Li6TaNbO16 (C2)

The starting structure is that of K3NbO8 (I-42m), with K replaced by Li and half of the Nb replaced by Ta in one ordered arrangement.

How was it computed?
We optimised the atoms and lattice with plane-wave PBE in VASP, keeping the symmetry. We then ran the hybrid HSE06@PBE (GPAW) on the result. For comparison we relaxed it with the machine-learned potential SevenNet-l3i5.

Computing times, on virtual CPUs of a shared server
Method | k-points | One run
PBE (VASP) | 4×4×2 | not given
HSE06@PBE (GPAW) | 2×2×1 | 2 min on 4 CPUs
SevenNet-l3i5 | n/a | 1.7 s on 1 CPU
One run is the wall time to compute the 24-atom cell from scratch, at fixed geometry with those k-points, plus any analysis of its bands, orbitals and charges, which differs between methods.

Where are the atoms?
Monoclinic, C2 (No. 5), with a = 10.013 Å, b = 5.659 Å, c = 10.012 Å, β = 111.2°
Li 4c (0.3752, 0.500, 0.1245), 4c (0.1252, 0.500, 0.3745), 4c (0.2497, 1/2, 0.7502)
O 4c (0.1262, 0.253, 0.6265), 4c (0.3736, 0.248, 0.3736), 4c (0.1258, 0.752, 0.1256), 4c (0.1256, 0.248, 0.1256), 4c (0.3206, 0.313, 0.4924), 4c (0.0089, 0.689, 0.1798), 4c (0.1797, 0.311, 0.0087), 4c (0.0074, 0.187, 0.6794)
Nb 2a (0, 0.500, 0)
Ta 2b (0, 0.000, 1/2)

Li has 4 O at 1.98 to 2.17 Å; Ta has 8 O at 2.02 to 2.06 Å; Nb has 8 O at 2.01 to 2.07 Å.

What is known of its stability?
At 0 K, SevenNet-l3i5 finds it unstable, with imaginary vibration at the zone centre (down to 57i cm⁻¹).

What does the calculation predict?
Band gap (eV): PBE gives 2.33, HSE06@PBE gives 4.56
Formation energy (eV/atom): PBE gives −1.421, SevenNet-l3i5 gives −1.351
Volume per atom (Å³): PBE gives 11.02, SevenNet-l3i5 gives 11.39
Harmonic-mean electron mass (m_e): PBE gives 0.935

In PBE the gap is direct; the valence edge is mainly O p. mBJ in the program VASP has no result, as it failed a test of convergence.